Relaxed structures: Zr3IrNi2Zn3

In Zr3IrNi2Zn3, one Ni atom in 6 was replaced by Mn or Co. All runs used one cell of 27 atoms, in which the atoms and the lattice relaxed.

Zr3IrNi2Zn3 (P-62m), relaxed in r2SCAN+rVV10:
{"group": "P-62m", "cell": {"a": 7.055, "c": 3.282}, "sites": [["Ir", "1a", 0, 0, 0], ["Ni", "2d", "1/3", "2/3", 0.5], ["Zn", "3g", 0, 0.2826, 0.5], ["Zr", "3f", 0, 0.6061, 0]]}

Mn substituting for Ni in Zr3IrNi2Zn3 (P-62m), 1 in 6, relaxed in r2SCAN:
{"group": "R3", "cell": {"a": 12.257, "c": 9.903}, "sites": [["Ir", "9b", 0.001, 0.6642, 0.9999], ["Mn", "3a", 0, 0, 0.8348], ["Ni", "3a", 0, 0, 0.1628], ["Ni", "3a", 0, 0, 0.5011], ["Ni", "9b", 0.002, 0.3336, 0.1666], ["Zn", "9b", 0.1872, 0.762, 0.5028], ["Zn", "9b", 0.1873, 0.7614, 0.8318], ["Zn", "9b", 0.1883, 0.7611, 0.1654], ["Zr", "9b", 0.0692, 0.2002, 0.3326], ["Zr", "9b", 0.0694, 0.196, 0.669], ["Zr", "9b", 0.071, 0.1997, 0.9989]]}

Mn substituting for Ni in Zr3IrNi2Zn3 (P-62m), 1 in 6, relaxed in PBEsol:
{"group": "R3", "cell": {"a": 12.224, "c": 9.737}, "sites": [["Ir", "9b", 0.0028, 0.6691, 0.3333], ["Mn", "3a", 0, 0, 0.8353], ["Ni", "3a", 0, 0, 0.1668], ["Ni", "3a", 0, 0, 0.497], ["Ni", "9b", 0.0016, 0.3337, 0.1665], ["Zn", "9b", 0.1885, 0.7623, 0.8329], ["Zn", "9b", 0.1888, 0.763, 0.503], ["Zn", "9b", 0.1896, 0.7616, 0.1642], ["Zr", "9b", 0.0702, 0.1958, 0.6685], ["Zr", "9b", 0.0713, 0.2027, 0.3326], ["Zr", "9b", 0.072, 0.1992, 0.9993]]}

Mn substituting for Ni in Zr3IrNi2Zn3 (P-62m), 1 in 6, relaxed in r2SCAN+rVV10:
{"group": "R3", "cell": {"a": 12.243, "c": 9.819}, "sites": [["Ir", "9b", 0.0007, 0.6642, 0.9999], ["Mn", "3a", 0, 0, 0.8349], ["Ni", "3a", 0, 0, 0.1638], ["Ni", "3a", 0, 0, 0.5002], ["Ni", "9b", 0.0019, 0.3336, 0.1666], ["Zn", "9b", 0.1877, 0.7617, 0.832], ["Zn", "9b", 0.1878, 0.7623, 0.5029], ["Zn", "9b", 0.1888, 0.7613, 0.1652], ["Zr", "9b", 0.0697, 0.1962, 0.6688], ["Zr", "9b", 0.0698, 0.2008, 0.3326], ["Zr", "9b", 0.0714, 0.1997, 0.999]]}

Co substituting for Ni in Zr3IrNi2Zn3 (P-62m), 1 in 6, relaxed in r2SCAN:
{"group": "R3", "cell": {"a": 12.246, "c": 9.892}, "sites": [["Co", "3a", 0, 0, 0.1679], ["Ir", "9b", 0.0001, 0.6658, 0.3334], ["Ni", "3a", 0, 0, 0.4984], ["Ni", "3a", 0, 0, 0.8334], ["Ni", "9b", 0.0008, 0.3335, 0.5], ["Zn", "9b", 0.1875, 0.7618, 0.8345], ["Zn", "9b", 0.1878, 0.7611, 0.1662], ["Zn", "9b", 0.1881, 0.7611, 0.4994], ["Zr", "9b", 0.0698, 0.1983, 0.0021], ["Zr", "9b", 0.07, 0.2018, 0.6664], ["Zr", "9b", 0.0702, 0.1994, 0.3315]]}

Co substituting for Ni in Zr3IrNi2Zn3 (P-62m), 1 in 6, relaxed in PBEsol:
{"group": "R3", "cell": {"a": 12.197, "c": 9.758}, "sites": [["Co", "3a", 0, 0, 0.8345], ["Ir", "9b", 0.001, 0.6673, 0.3334], ["Ni", "3a", 0, 0, 0.1669], ["Ni", "3a", 0, 0, 0.4984], ["Ni", "9b", 0.0006, 0.3335, 0.1666], ["Zn", "9b", 0.1888, 0.7624, 0.5012], ["Zn", "9b", 0.1889, 0.7618, 0.8334], ["Zn", "9b", 0.1892, 0.7616, 0.1655], ["Zr", "9b", 0.0706, 0.1984, 0.6684], ["Zr", "9b", 0.0712, 0.1995, 0.9985], ["Zr", "9b", 0.0714, 0.203, 0.333]]}

Co substituting for Ni in Zr3IrNi2Zn3 (P-62m), 1 in 6, relaxed in r2SCAN+rVV10:
{"group": "R3", "cell": {"a": 12.218, "c": 9.832}, "sites": [["Co", "3a", 0, 0, 0.1679], ["Ir", "9b", 0.0001, 0.6658, 0.3334], ["Ni", "3a", 0, 0, 0.4986], ["Ni", "3a", 0, 0, 0.8332], ["Ni", "9b", 0.0008, 0.3335, 0.5], ["Zn", "9b", 0.1878, 0.762, 0.8345], ["Zn", "9b", 0.1881, 0.7612, 0.1663], ["Zn", "9b", 0.1883, 0.7612, 0.4993], ["Zr", "9b", 0.0699, 0.1984, 0.002], ["Zr", "9b", 0.0702, 0.2019, 0.6664], ["Zr", "9b", 0.0704, 0.1996, 0.3316]]}
